Relaxed structures: W3MoSe8

A uniaxial stress strained W3MoSe8 along [1-100]. Positive strain is tensile. The atoms and the rest of the lattice relaxed, so that the only stress is the imposed one.

W3MoSe8 (P-6m2), -0.75% uniaxial strain along [1-100], relaxed in rev-vdW-DF2 (VASP):
{"group": "Amm2", "cell": {"a": 26.187, "b": 3.307, "c": 5.678}, "sites": [["Mo", "2a", 0, 0, 0.9998], ["Se", "4c", 0.0642, 0, 0.6658], ["Se", "4c", 0.1851, 0, 0.0008], ["Se", "4c", 0.3142, 0, 0.0008], ["Se", "4c", 0.4354, 0, 0.6659], ["W", "2b", 0.5, 0, 0.9998], ["W", "4c", 0.2497, 0, 0.6668]]}

W3MoSe8 (P-6m2), +0.75% uniaxial strain along [1-100], relaxed in rev-vdW-DF2 (VASP):
{"group": "Amm2", "cell": {"a": 26.115, "b": 3.298, "c": 5.764}, "sites": [["Mo", "2a", 0, 0, 0.9997], ["Se", "4c", 0.0641, 0, 0.3324], ["Se", "4c", 0.1852, 0, 0.0009], ["Se", "4c", 0.3141, 0, 0.0009], ["Se", "4c", 0.4355, 0, 0.3324], ["W", "2b", 0.5, 0, 0.9997], ["W", "4c", 0.2497, 0, 0.3336]]}

W3MoSe8 (P-6m2), +1.5% uniaxial strain along [1-100], relaxed in rev-vdW-DF2 (VASP):
{"group": "Amm2", "cell": {"a": 26.077, "b": 3.293, "c": 5.807}, "sites": [["Mo", "2a", 0, 0, 0.9994], ["Se", "4c", 0.064, 0, 0.3316], ["Se", "4c", 0.1853, 0, 0.0018], ["Se", "4c", 0.3141, 0, 0.0018], ["Se", "4c", 0.4356, 0, 0.3315], ["W", "2b", 0.5, 0, 0.9994], ["W", "4c", 0.2497, 0, 0.3339]]}

W3MoSe8 (P-6m2), +1.5% uniaxial strain along [1-100], other dimensions held, relaxed in rev-vdW-DF2 (VASP):
{"group": "Amm2", "cell": {"a": 26.147, "b": 3.303, "c": 5.807}, "sites": [["Mo", "2a", 0, 0, 0.9995], ["Se", "4c", 0.0638, 0, 0.3319], ["Se", "4c", 0.1854, 0, 0.0014], ["Se", "4c", 0.3138, 0, 0.0014], ["Se", "4c", 0.4358, 0, 0.3319], ["W", "2b", 0.5, 0, 0.9996], ["W", "4c", 0.2496, 0, 0.3338]]}
